Relaxed structures: Mg2SSe

Biaxial strain was applied to Mg2SSe in the (001) plane. Positive strain is tensile. The atoms and the rest of the lattice relaxed, so that the only stress is the imposed one.

Mg2SSe (P-4m2), -2% biaxial strain in the (001) plane, relaxed in PBEsol:
{"group": "P-4m2", "cell": {"a": 4.017, "c": 5.946}, "sites": [["Mg", "2g", 0, 0.5, 0.2624], ["S", "1d", 0, 0, 0.5], ["Se", "1b", 0.5, 0.5, 0]]}

Mg2SSe (P-4m2), -1% biaxial strain in the (001) plane, relaxed in PBEsol:
{"group": "P-4m2", "cell": {"a": 4.058, "c": 5.867}, "sites": [["Mg", "2g", 0, 0.5, 0.2628], ["S", "1d", 0, 0, 0.5], ["Se", "1b", 0.5, 0.5, 0]]}

Mg2SSe (P-4m2), +1% biaxial strain in the (001) plane, relaxed in PBEsol:
{"group": "P-4m2", "cell": {"a": 4.14, "c": 5.697}, "sites": [["Mg", "2g", 0, 0.5, 0.2636], ["S", "1d", 0, 0, 0.5], ["Se", "1b", 0.5, 0.5, 0]]}

Mg2SSe (P-4m2), +2% biaxial strain in the (001) plane, relaxed in PBEsol:
{"group": "P-4m2", "cell": {"a": 4.181, "c": 5.606}, "sites": [["Mg", "2g", 0, 0.5, 0.2641], ["S", "1d", 0, 0, 0.5], ["Se", "1b", 0.5, 0.5, 0]]}

Mg2SSe (P-4m2), +2% biaxial strain in the (001) plane, other dimensions held, relaxed in PBEsol:
{"group": "P-4m2", "cell": {"a": 4.181, "c": 5.784}, "sites": [["Mg", "2g", 0, 0.5, 0.2633], ["S", "1d", 0, 0, 0.5], ["Se", "1b", 0.5, 0.5, 0]]}
